Crystal record: Co2Cu3AgAl4 (Amm2)

Co2Cu3AgAl4 was derived from CoCu2Al2 (I4/mmm; itself made from Al by substitution) by replacing 25% of the Cu by Ag in an ordered pattern.

VASP relaxed the cell in PBEsol, with PBE PAW potentials (Al, Co, Cu, Ag), a 500 eV cutoff, Gaussian smearing of 0.1 eV. A copy was also relaxed with r2SCAN (VASP).

Computing times, on virtual CPUs of a shared Intel Xeon server
Method | k-points | One run
PBEsol (VASP) | 8×8×8 | 3.6 min on 8 CPUs
r2SCAN (VASP) | 8×8×8 | 6.2 min on 16 CPUs
One run is the wall time to compute the 10-atom cell from scratch, at fixed geometry with those k-points, plus any analysis of its bands, orbitals and charges, which differs between methods.

The density of states is a broadened average over interpolated bands, and can be 20% or more from the value at the Fermi level itself. Bulk Co2Cu3AgAl4 was computed with parallel spins. At its relaxed geometry under PBEsol, one antiparallel start ends about 175 meV per magnetic atom higher, and no other order was tried. The k-mesh alone can make changes of about 3% in the density of states, so its trend here is hardly resolved.

Formation energy (eV/atom): PBEsol gives 0.108, r2SCAN gives 0.087
Spin moment per atom (μB): PBEsol gives 0.31, r2SCAN gives 0.36
Volume per atom (Å³): PBEsol gives 13.37, r2SCAN gives 13.63
Density of states within 0.4 eV of E_F (states/eV per atom): PBEsol gives 0.78, r2SCAN gives 0.45

It has no band gap in PBEsol, and the states at the Fermi level are mainly Co d. OFR2 in the program VASP has no result, as it failed a test of convergence. The machine-learned potential SevenNet-0 has no result, as it relaxes the crystal to another structure.

In PBEsol it is unstable against its elements.

The crystal is orthorhombic (Amm2). Its primitive cell in extended XYZ format, in Å:
10
Lattice="-2.6994 2.6994 0 -2.7004 -2.7004 0 -1.3502 -1.3502 9.1735" pbc="T T T"
Al -4.05 -1.351 3.59
Al -1.35 -1.35 3.589
Al -2.7 -2.7 5.752
Al -2.7 -0.001 5.736
Co -2.7 -2.7 9.061
Co -2.7 -0.001 9.063
Ag -2.7 -2.7 1.702
Cu -2.7 -0.001 1.639
Cu -4.05 -1.351 7.455
Cu -1.35 -1.35 7.453